Relaxed structures: Cr2N

The amount of As in Cr2N was varied, by putting it in place of one N atom (site 1 of 2) in cells of 27 and 18 atoms. In each cell the atoms and the lattice relaxed.

As substituting for N (site 1 of 2) in Cr2N (P-31m), 11.1% As, relaxed in r2SCAN:
{"group": "R-3m", "cell": {"a": 8.385, "c": 13.427}, "sites": [["As", "3a", 0, 0, 0], ["Cr", "18h", 0.0513, 0.5257, 0.5894], ["Cr", "18h", 0.0882, 0.5441, 0.9285], ["Cr", "18h", 0.1081, 0.2163, 0.5848], ["N", "6c", 0, 0, 0.3318], ["N", "18g", 0, 0.3294, 0.5]]}

As substituting for N (site 1 of 2) in Cr2N (P-31m), 11.1% As, relaxed in PBEsol:
{"group": "R-3m", "cell": {"a": 8.374, "c": 13.221}, "sites": [["As", "3a", 0, 0, 0], ["Cr", "18h", 0.0558, 0.5279, 0.588], ["Cr", "18h", 0.0931, 0.5465, 0.9256], ["Cr", "18h", 0.1073, 0.2146, 0.5842], ["N", "6c", 0, 0, 0.3297], ["N", "18g", 0, 0.3285, 0.5]]}

As substituting for N (site 1 of 2) in Cr2N (P-31m), 11.1% As, relaxed in r2SCAN+rVV10:
{"group": "R-3m", "cell": {"a": 8.362, "c": 13.407}, "sites": [["As", "3a", 0, 0, 0], ["Cr", "18h", 0.0516, 0.5258, 0.5895], ["Cr", "18h", 0.0889, 0.5444, 0.9281], ["Cr", "18h", 0.1083, 0.2166, 0.585], ["N", "6c", 0, 0, 0.3317], ["N", "18g", 0, 0.3293, 0.5]]}

As substituting for N (site 1 of 2) in Cr2N (P-31m), 11.1% As, relaxed in HSE06:
{"group": "R-3m", "cell": {"a": 8.265, "c": 13.507}, "sites": [["As", "3a", 0, 0, 0], ["Cr", "18h", 0.0482, 0.5241, 0.5891], ["Cr", "18h", 0.0863, 0.5432, 0.9291], ["Cr", "18h", 0.1079, 0.2159, 0.5846], ["N", "6c", 0, 0, 0.3335], ["N", "18g", 0, 0.3284, 0.5]]}

As substituting for N (site 1 of 2) in Cr2N (P-31m), 16.7% As, relaxed in r2SCAN:
{"group": "P31m", "cell": {"a": 4.824, "c": 9.0}, "sites": [["As", "1a", 0, 0, 0.9373], ["Cr", "3c", 0, 0.3319, 0.1428], ["Cr", "3c", 0, 0.3541, 0.6096], ["Cr", "3c", 0, 0.5024, 0.8992], ["Cr", "3c", 0, 0.6706, 0.38], ["N", "1a", 0, 0, 0.5103], ["N", "2b", "1/3", "2/3", 0.258], ["N", "2b", "1/3", "2/3", 0.7378]]}

As substituting for N (site 1 of 2) in Cr2N (P-31m), 16.7% As, relaxed in PBEsol:
{"group": "P31m", "cell": {"a": 4.81, "c": 8.92}, "sites": [["As", "1a", 0, 0, 0.9358], ["Cr", "3c", 0, 0.3308, 0.1433], ["Cr", "3c", 0, 0.3459, 0.6125], ["Cr", "3c", 0, 0.5051, 0.8967], ["Cr", "3c", 0, 0.6681, 0.3801], ["N", "1a", 0, 0, 0.5081], ["N", "2b", "1/3", "2/3", 0.2573], ["N", "2b", "1/3", "2/3", 0.7389]]}

As substituting for N (site 1 of 2) in Cr2N (P-31m), 16.7% As, relaxed in r2SCAN+rVV10:
{"group": "P31m", "cell": {"a": 4.813, "c": 8.984}, "sites": [["As", "1a", 0, 0, 0.9364], ["Cr", "3c", 0, 0.3312, 0.1426], ["Cr", "3c", 0, 0.3548, 0.6097], ["Cr", "3c", 0, 0.5024, 0.8994], ["Cr", "3c", 0, 0.6712, 0.38], ["N", "1a", 0, 0, 0.5104], ["N", "2b", "1/3", "2/3", 0.258], ["N", "2b", "1/3", "2/3", 0.7381]]}

As substituting for N (site 1 of 2) in Cr2N (P-31m), 16.7% As, relaxed in HSE06:
{"group": "P31m", "cell": {"a": 4.797, "c": 8.887}, "sites": [["As", "1a", 0, 0, 0.9367], ["Cr", "3c", 0, 0.3307, 0.1445], ["Cr", "3c", 0, 0.3411, 0.6117], ["Cr", "3c", 0, 0.5015, 0.8994], ["Cr", "3c", 0, 0.6722, 0.3771], ["N", "1a", 0, 0, 0.5078], ["N", "2b", "1/3", "2/3", 0.2587], ["N", "2b", "1/3", "2/3", 0.737]]}
